Relaxed structures: C14H24Ge2

In C14H24Ge2, every Ge atom was replaced by Sn or Pb. Each began in the structure of C14H24Ge2, and the atoms and the lattice relaxed within its symmetry.

C14H24Sn2 (C2/m), held on the lattice of C14H24Ge2, relaxed in HSE06+D3 (VASP):
{"group": "C2/m", "cell": {"a": 14.106, "b": 10.605, "c": 5.611, "beta": 107.23}, "sites": [["C", "4h", 0, 0.3687, 0.5], ["C", "4i", 0.0356, 0, 0.4594], ["C", "4i", 0.2208, 0.5, 0.3077], ["C", "8j", 0.0456, 0.4345, 0.7177], ["C", "8j", 0.1587, 0.168, 0.1367], ["H", "4h", 0, 0.2664, 0.5], ["H", "4i", 0.1477, 0.5, 0.3355], ["H", "8j", 0.0806, 0.384, 0.8884], ["H", "8j", 0.1163, 0.1509, 0.943], ["H", "8j", 0.1228, 0.2413, 0.2152], ["H", "8j", 0.229, 0.4167, 0.203], ["H", "8j", 0.2337, 0.1976, 0.1474], ["Sn", "4i", 0.1647, 0, 0.3473]]}

C14H24Sn2 (C2/m), held on the lattice of C14H24Ge2, relaxed in rVV10 (our DFT code):
{"group": "C2/m", "cell": {"a": 14.003, "b": 10.553, "c": 5.551, "beta": 107.26}, "sites": [["C", "4h", 0, 0.3668, 0.5], ["C", "4i", 0.0353, 0, 0.4558], ["C", "4i", 0.2187, 0.5, 0.301], ["C", "8j", 0.0487, 0.4337, 0.7198], ["C", "8j", 0.1569, 0.1729, 0.126], ["H", "4h", 0, 0.2633, 0.5], ["H", "4i", 0.1436, 0.5, 0.323], ["H", "8j", 0.0861, 0.3826, 0.8921], ["H", "8j", 0.1159, 0.2425, 0.2035], ["H", "8j", 0.1169, 0.154, 0.9275], ["H", "8j", 0.2292, 0.4156, 0.1977], ["H", "8j", 0.2322, 0.2078, 0.1453], ["Sn", "4i", 0.1665, 0, 0.3398]]}

C14H24Sn2 (C2/m), held on the lattice of C14H24Ge2, relaxed in r2SCAN+D3(BJ) (our DFT code):
{"group": "C2/m", "cell": {"a": 13.947, "b": 10.548, "c": 5.557, "beta": 107.43}, "sites": [["C", "4h", 0, 0.3677, 0.5], ["C", "4i", 0.0352, 0, 0.4562], ["C", "4i", 0.2197, 0.5, 0.3019], ["C", "8j", 0.0481, 0.4341, 0.7192], ["C", "8j", 0.1591, 0.1706, 0.1336], ["H", "4h", 0, 0.2648, 0.5], ["H", "4i", 0.1448, 0.5, 0.323], ["H", "8j", 0.0849, 0.3833, 0.8909], ["H", "8j", 0.1176, 0.1539, 0.9364], ["H", "8j", 0.1209, 0.2422, 0.2124], ["H", "8j", 0.2297, 0.4163, 0.1983], ["H", "8j", 0.2348, 0.2027, 0.1495], ["Sn", "4i", 0.1661, 0, 0.3436]]}
